Relaxed structures: Sc4AlN5

One point defect at a time was put into Sc4AlN5: Al-on-Sc antisite (site 1 of 2); Li interstitial. The perfect cell has 40 atoms. Its lattice was held, and the atoms relaxed.

A neutral Al-on-Sc antisite (site 1 of 2) in Sc4AlN5 (R-3m), 40-atom cell, relaxed in PBE (VASP):
{"group": "R3m", "cell": {"a": 6.284, "c": 38.319}, "sites": [["Al", "3a", 0, 0, 0.4998], ["Al", "3a", 0, 0, 0.7009], ["Al", "9b", 0.1668, 0.3336, 0.8331], ["N", "3a", 0, 0, 0.0001], ["N", "3a", 0, 0, 0.1962], ["N", "3a", 0, 0, 0.4018], ["N", "3a", 0, 0, 0.5983], ["N", "3a", 0, 0, 0.8036], ["N", "9b", 0.0013, 0.5007, 0.8034], ["N", "9b", 0.008, 0.504, 0.4008], ["N", "9b", 0.1667, 0.3333, 0.5295], ["N", "9b", 0.1673, 0.3346, 0.9319], ["N", "9b", 0.1707, 0.3414, 0.3344], ["Sc", "3a", 0, 0, 0.1023], ["Sc", "3a", 0, 0, 0.2996], ["Sc", "3a", 0, 0, 0.8973], ["Sc", "9b", 0, 0.5, 0.8973], ["Sc", "9b", 0.0014, 0.5007, 0.2997], ["Sc", "9b", 0.1667, 0.3334, 0.0343], ["Sc", "9b", 0.1674, 0.3348, 0.4357]]}

A neutral Li interstitial in Sc4AlN5 (R-3m), 40-atom cell, relaxed in PBE (VASP):
{"group": "R3m", "cell": {"a": 6.284, "c": 38.319}, "sites": [["Al", "3a", 0, 0, 0.9955], ["Al", "9b", 0.0378, 0.5189, 0.9985], ["Li", "3a", 0, 0, 0.6477], ["N", "3a", 0, 0, 0.0941], ["N", "3a", 0, 0, 0.3008], ["N", "3a", 0, 0, 0.496], ["N", "3a", 0, 0, 0.6941], ["N", "3a", 0, 0, 0.8983], ["N", "9b", 0.0001, 0.5, 0.3003], ["N", "9b", 0.0003, 0.5001, 0.4961], ["N", "9b", 0.0018, 0.5009, 0.8975], ["N", "9b", 0.1669, 0.3338, 0.4279], ["N", "9b", 0.1691, 0.3382, 0.0262], ["Sc", "3a", 0, 0, 0.1967], ["Sc", "3a", 0, 0, 0.3967], ["Sc", "3a", 0, 0, 0.5924], ["Sc", "3a", 0, 0, 0.7953], ["Sc", "9b", 0.0008, 0.5004, 0.3941], ["Sc", "9b", 0.0013, 0.5006, 0.7957], ["Sc", "9b", 0.003, 0.5015, 0.5985], ["Sc", "9b", 0.168, 0.336, 0.5292]]}
